Crystal record: HfVSiGe (Cm)

This crystal was built from HfTiSiGe (Pm; itself made from TiSi by substitution) by replacing Ti by V.

Structure relaxed by PBEsol in the program VASP. Relaxed separately: the machine-learned potential PET-OMAD-S.

Computing times, on virtual CPUs of a shared Intel Xeon server
Method | k-points | One run
PBEsol (VASP) | 8×10×5 | 4.6 min on 2 CPUs
TPSS (VASP) | 8×10×5 | 2.6 min on 4 CPUs
PET-OMAD-S | n/a | under 1 s on 1 CPU
One run is the wall time to compute the 8-atom cell from scratch, at fixed geometry with those k-points, plus any analysis of its bands, orbitals and charges, which differs between methods.

A machine-learned potential finds that this structure, once disturbed, distorts and gains at least 199 meV per atom. The density of states is a broadened average over interpolated bands, and can be 20% or more from the value at the Fermi level itself.

The crystal is monoclinic, Cm (No. 8), with a = 4.529 Å, b = 3.642 Å, c = 7.466 Å, β = 90.4°. Its sites are Si 2a (0.548, 0, 0.771); V 2a (0.066, 0, 0.991); Ge 2a (0.535, 0, 0.229); Hf 2a (0.054, 0, 0.509).

At 0 K, PET-OMAD-S finds it unstable, with imaginary vibration in a supercell of 32 atoms (down to 82i cm⁻¹). TPSS in the program VASP relaxes the crystal into a higher symmetry, or very nearly so.

Method | Formation energy (eV/atom) | Volume per atom (Å³) | Bulk modulus (GPa) | Density of states within 0.4 eV of E_F (states/eV per atom)
PBEsol | −0.341 | 15.39 | n/a | 0.73
PET-OMAD-S | −0.340 | 15.55 | 135 | n/a

It has no band gap in PBEsol, and the states at the Fermi level are mainly V d and Hf d.